Crystal record: SiGeBi6O14 (C2)

SiGeBi6O14 was built from SnBi3O7 (C2221) by replacing Sn by Ge, then replacing 50% of the Ge by Si in an ordered pattern.

How was it computed?
We optimised the atoms and lattice with plane-wave r2SCAN in VASP, keeping the symmetry. We then ran the hybrid HSE06 (VASP) on the result.

Computing times, on virtual CPUs of a shared Intel Xeon server
Method | k-points | One run
r2SCAN (VASP) | 5×5×4 | not given
r2SCAN (GPAW) | 5×5×4 | 49 min on 8 CPUs
MVS (VASP) | 5×5×4 | not given
HSE06 (VASP) | 6×6×4 | not given
One run is the wall time to compute the 22-atom cell from scratch, at fixed geometry with those k-points, plus any analysis of its bands, orbitals and charges, which differs between methods. HSE06 (VASP) takes its exact exchange from every second k-point along each axis.

HSE06 tends to make a metal's bands too wide and its moments too large, so a GGA is often nearer to measurement. The density of states is a broadened average over interpolated bands, and can be 20% or more from the value at the Fermi level itself. The k-mesh alone can make changes of about 3% in the density of states, so its trend here is hardly resolved.

Where are the atoms?
data_SiGeBi6O14
_symmetry_space_group_name_H-M 'C2'
_symmetry_Int_Tables_number 5
_cell_length_a 10.446
_cell_length_b 7.645
_cell_length_c 7.409
_cell_angle_alpha 90
_cell_angle_beta 90.3
_cell_angle_gamma 90
loop_
_atom_site_label
_atom_site_fract_x
_atom_site_fract_y
_atom_site_fract_z
O1 0.3618 0.4985 0.2496
O2 0.4505 0.0014 0.2589
O3 0.1414 0.9985 0.2511
O4 0.1231 0.3418 0.4627
O5 0.1306 0.6701 0.0325
O6 0.1183 0.307 0.0281
O7 0.3857 0.1859 0.5331
Si1 0 0.4981 0.5
Ge1 0 0.5051 0
Bi1 0 0.9459 0.5
Bi2 0 0.0411 0
Bi3 0.2279 0.2681 0.7343
Bi4 0.2666 0.2336 0.2393

What is known of its stability?
At 0 K, the machine-learned potential SevenNet-l3i5 finds no imaginary vibration at the zone centre.

What does the calculation predict?
Property | Method and value
Formation energy (eV/atom) | r2SCAN gives −1.460
Volume per atom (Å³) | r2SCAN gives 13.45
Density of states within 0.4 eV of E_F (states/eV per atom) | r2SCAN gives 0.27, HSE06 gives 0.22

It has no band gap in r2SCAN, and the states at the Fermi level are mainly O p and Bi s. It has none in HSE06 either.